Relaxed structures: Li4Br3Cl

In Li4Br3Cl, one Br atom in 12 was replaced by O, S or Te. All runs used one cell of 32 atoms, in which the atoms and the lattice relaxed.

O substituting for Br in Li4Br3Cl (Pm-3m), 1 in 12, relaxed in PBE (VASP):
{"group": "I4/mmm", "cell": {"a": 10.721, "c": 10.647}, "sites": [["Br", "2a", 0, 0, 0], ["Br", "4c", 0, 0.5, 0], ["Br", "16n", 0, 0.2466, 0.254], ["Cl", "8h", 0.2466, 0.2466, 0.5], ["Li", "4d", 0, 0.5, 0.25], ["Li", "4e", 0, 0, 0.3177], ["Li", "8f", 0.25, 0.25, 0.25], ["Li", "8i", 0, 0.2513, 0], ["Li", "8j", 0, 0.1855, 0.5], ["O", "2b", 0, 0, 0.5]]}

S substituting for Br in Li4Br3Cl (Pm-3m), 1 in 12, spin-polarized, relaxed in PBE (VASP):
32
Lattice="5.52 5.391 5.3872 5.5176 -5.3892 -5.3866 5.5193 5.3912 -5.3868" pbc="T T T"
Li 8.272 -0.029 -8.056
Li 10.85 2.699 -8.074
S 13.785 2.704 -8.066
Cl 8.319 0.049 -5.475
Br 5.55 -2.681 -5.354
Li 10.782 0.014 -5.377
Br 11.07 2.693 -5.4
Cl 8.211 5.3 -5.414
Li 5.744 5.392 -5.378
Li 11.258 5.401 -5.365
Li 8.257 2.713 -5.341
Li 8.255 -2.453 -5.203
Li 8.273 5.569 -2.919
Br 5.553 -0.019 -2.67
Br 10.98 -0.015 -2.674
Li 5.504 2.7 -2.686
Br 8.267 2.7 -2.681
Li 11.023 2.702 -2.686
Br 13.784 2.701 -2.683
Br 5.552 5.419 -2.694
Br 10.979 5.421 -2.691
Br 13.786 8.095 -2.682
Li 8.271 -0.163 -2.443
Li 8.258 7.852 -0.159
Br 5.459 2.715 0.035
Li 8.254 2.687 -0.022
Li 10.785 5.39 0.02
Br 10.979 8.081 -0.014
Cl 8.207 0.103 0.058
Cl 8.325 5.354 0.104
Li 5.68 2.702 2.7
Li 8.273 5.431 2.688

Te substituting for Br in Li4Br3Cl (Pm-3m), 1 in 12, spin-polarized, relaxed in PBE (VASP):
32
Lattice="5.6049 5.4382 5.4588 5.6056 -5.458 -5.4397 5.5858 5.4366 -5.438" pbc="T T T"
Br 11.183 0.007 -8.162
Cl 8.316 0.179 -5.64
Li 8.364 2.706 -5.451
Br 11.179 2.702 -5.461
Li 5.778 -0.017 -5.438
Li 10.708 -0.019 -5.435
Br 11.135 -0.002 -2.75
Br 13.983 2.709 -2.754
Li 5.328 -2.711 -2.747
Te 8.387 -2.712 -2.736
Li 2.825 0.008 -2.724
Br 5.625 0.014 -2.709
Li 5.579 2.748 -2.739
Li 11.183 2.722 -2.744
Br 8.378 2.755 -2.724
Li 13.966 5.435 -2.708
Br 11.167 5.45 -2.74
Li 8.401 0.061 -2.328
Li 8.412 5.398 -2.333
Cl 2.714 -0.084 -0.217
Li 2.796 2.343 -0.073
Li 0.282 -0.007 -0.015
Li 5.872 -0.001 0.013
Li 8.422 2.711 -0.002
Br 11.232 2.691 -0.011
Br 5.528 2.76 -0.014
Li 8.413 7.775 0.049
Br 11.173 8.182 -0.006
Cl 8.303 0.204 0.094
Cl 8.551 5.335 0.107
Li 5.842 2.739 2.705
Br 8.388 2.757 2.688
